Crystal record: Hf3Zr2S6Se4 (Cm)

The starting structure is that of HfS2 (P-3m1), with 2/5 of the S replaced by Se and 2/5 of the Hf replaced by Zr in one ordered arrangement.

Method
Structure relaxed by r2SCAN+D3(BJ) in the program VASP. Also run on that structure: the hybrid HSE06+D3(BJ) (VASP). Relaxed separately: rev-vdW-DF2 (VASP).

Computing times, on virtual CPUs of a shared Intel Xeon server
Method | k-points | One run
r2SCAN+D3(BJ) (VASP) | 8×5×8 | not given
r2SCAN+D3(BJ) (GPAW) | 8×5×8 | 1.9 h on 8 CPUs
rev-vdW-DF2 (VASP) | 8×5×8 | not given
HSE06+D3(BJ) (VASP) | 5×3×5 | not given
One run is the wall time to compute the 15-atom cell from scratch, at fixed geometry with those k-points, plus any analysis of its bands, orbitals and charges, which differs between methods.

The formation energy's elemental references include the S8 molecule.

Structure
data_Hf3Zr2S6Se4
_symmetry_space_group_name_H-M 'Cm'
_symmetry_Int_Tables_number 8
_cell_length_a 31.927
_cell_length_b 3.687
_cell_length_c 6.039
_cell_angle_alpha 90
_cell_angle_beta 90.61
_cell_angle_gamma 90
loop_
_atom_site_label
_atom_site_fract_x
_atom_site_fract_y
_atom_site_fract_z
S1 0.4665 0 0.2356
S2 0.9322 0 0.7656
S3 0.8687 0 0.2365
S4 0.3346 0 0.7619
S5 0.6678 0 0.2351
S6 0.1335 0 0.7633
Se1 0.2672 0 0.2612
Se2 0.7327 0 0.7397
Se3 0.0661 0 0.2616
Se4 0.5316 0 0.7398
Zr1 0.8016 0 0.9964
Zr2 0.6005 0 0.9963
Hf1 0.9979 0 0.0028
Hf2 0.4001 0 0.0009
Hf3 0.199 0 0.0034

Properties
Band gap (eV): r2SCAN+D3(BJ) gives 0.94, HSE06+D3(BJ) gives 1.37, rev-vdW-DF2 gives 0.52
Formation energy (eV/atom): r2SCAN+D3(BJ) gives −1.757, rev-vdW-DF2 gives −1.574
Volume per atom (Å³): r2SCAN+D3(BJ) gives 23.70, rev-vdW-DF2 gives 23.42
Harmonic-mean hole mass (m_e): r2SCAN+D3(BJ) gives 0.66, rev-vdW-DF2 gives 0.61

In r2SCAN+D3(BJ) the gap is indirect; the valence edge is mainly Se p and S p; the conduction edge is mainly Zr d and Hf d.